Relaxed structures: NbZnGa

Films of NbZnGa were cut with (001) or (100) faces. Each has the bulk's composition, and bare surfaces. Indices refer to the conventional cell of the ordered crystal (P4/nmm). The in-plane lattice was held at the bulk's, and all atoms relaxed.

The (001) surface of NbZnGa (P4/nmm), 13.6 Å film, relaxed in r2SCAN:
12
Lattice="3.6903 0 0 0 3.6903 0 0 0 24.6708" pbc="T T F"
Ga 1.845 0 6.437
Nb 0 1.845 6.685
Zn 0 0 8.812
Zn 1.845 1.845 8.812
Ga 0 1.845 10.605
Nb 1.845 0 11.434
Nb 0 1.845 13.237
Ga 1.845 0 14.066
Zn 0 0 15.859
Zn 1.845 1.845 15.859
Nb 1.845 0 17.986
Ga 0 1.845 18.234

The (001) surface of NbZnGa (P4/nmm), 13.6 Å film, relaxed in PBEsol:
12
Lattice="3.6678 0 0 0 3.6678 0 0 0 24.6708" pbc="T T F"
Ga 1.834 0 6.462
Nb 0 1.834 6.719
Zn 0 0 8.827
Zn 1.834 1.834 8.827
Ga 0 1.834 10.618
Nb 1.834 0 11.438
Nb 0 1.834 13.233
Ga 1.834 0 14.053
Zn 0 0 15.844
Zn 1.834 1.834 15.844
Nb 1.834 0 17.951
Ga 0 1.834 18.209

The (001) surface of NbZnGa (P4/nmm), 13.6 Å film, relaxed in r2SCAN+SOC:
12
Lattice="3.6906 0 0 0 3.6906 0 0 0 24.6708" pbc="T T F"
Ga 1.845 0 6.439
Nb 0 1.845 6.687
Zn 0 0 8.813
Zn 1.845 1.845 8.813
Ga 0 1.845 10.604
Nb 1.845 0 11.434
Nb 0 1.845 13.237
Ga 1.845 0 14.067
Zn 0 0 15.858
Zn 1.845 1.845 15.858
Nb 1.845 0 17.984
Ga 0 1.845 18.232
